Computed properties of Ga2AlAsP2 (C2221)

This crystal was built from Ga2AlP3 (I-4m2; itself made from GaP by substitution) by replacing 33.3% of the P by As in an ordered pattern.

How was it computed?
The DFT code relaxed the cell in PBEsol, with the DFT code's soft PAW datasets, plane waves to 420 eV, Gaussian smearing of 0.02 eV. That geometry also served for the hybrid HSE06. A copy was also relaxed with r2SCAN.

Computing times, on virtual CPUs of a shared Intel Xeon (Granite Rapids) server
Method | k-points | One run
PBEsol | 5×5×5 | 2 min on 1 CPU
r2SCAN | 5×5×5 | 98 s on 1 CPU
HSE06 | 3×3×3 | 8.4 min on 2 CPUs
One run is the wall time to compute the 12-atom cell from scratch, at fixed geometry with those k-points, plus any analysis of its bands, orbitals and charges, which differs between methods.

The formation energy's elemental references include orthorhombic P.

Where are the atoms?
The crystal is orthorhombic, C2221 (No. 20), with a = 5.520 Å, b = 16.555 Å, c = 5.519 Å. Its sites are Al 4a (0.761, 0, 0); P 4b (0, 0.2489, 1/4), 4b (0, 0.0844, 3/4); As 4b (0, 0.5847, 1/4); Ga 8c (0.254, 0.3311, 0.492).

What does the calculation predict?
Property | Method and value
Band gap (eV) | PBEsol gives 1.36, HSE06 gives 2.12, r2SCAN gives 1.78
Formation energy (eV/atom) | PBEsol gives −0.421
Volume per atom (Å³) | PBEsol gives 21.01, r2SCAN gives 21.13
Mean static permittivity | PBEsol gives 12.6
Bulk modulus (GPa) | PBEsol gives 80

In PBEsol the gap is direct in this ordered cell; the valence edge is mainly P p and As p.

What is known of its stability?
At 0 K, PBEsol finds no imaginary vibration at the zone centre. Its PBEsol energy of mixing from Ga2AlP3 and Ga2AlAs3 in the I-4m2 structure is +7 meV/atom.